Relaxed structures: Zn2SeTe

In Zn2SeTe, every Zn atom was replaced by Hg or Pb. Each began in the structure of Zn2SeTe, and the atoms and the lattice relaxed within its symmetry.

Zn2SeTe (P3m1), relaxed in LDA (CP2K):
{"group": "P3m1", "cell": {"a": 4.101, "c": 6.745}, "sites": [["Se", "1a", 0, 0, 0.3765], ["Te", "1b", "1/3", "2/3", 0.8725], ["Zn", "1a", 0, 0, 0.0174], ["Zn", "1b", "1/3", "2/3", 0.4853]]}

Hg2SeTe (P3m1), relaxed in PBE (Quantum ESPRESSO):
{"group": "P3m1", "cell": {"a": 4.573, "c": 7.494}, "sites": [["Hg", "1a", 0, 0, 0.0151], ["Hg", "1b", "1/3", "2/3", 0.4871], ["Se", "1a", 0, 0, 0.3768], ["Te", "1b", "1/3", "2/3", 0.8727]]}

Pb2SeTe (P3m1), unstable to distortion according to a learned potential, relaxed in PBE (Quantum ESPRESSO):
{"group": "P3m1", "cell": {"a": 5.369, "c": 6.56}, "sites": [["Pb", "1a", 0, 0, 0.9727], ["Pb", "1b", "1/3", "2/3", 0.4391], ["Se", "1a", 0, 0, 0.4204], ["Te", "1b", "1/3", "2/3", 0.9196]]}

Pb2SeTe (P3m1), unstable to distortion according to a learned potential, relaxed in LDA (CP2K):
{"group": "P3m1", "cell": {"a": 5.201, "c": 6.321}, "sites": [["Pb", "1a", 0, 0, 0.9699], ["Pb", "1b", "1/3", "2/3", 0.4381], ["Se", "1a", 0, 0, 0.4241], ["Te", "1b", "1/3", "2/3", 0.9195]]}
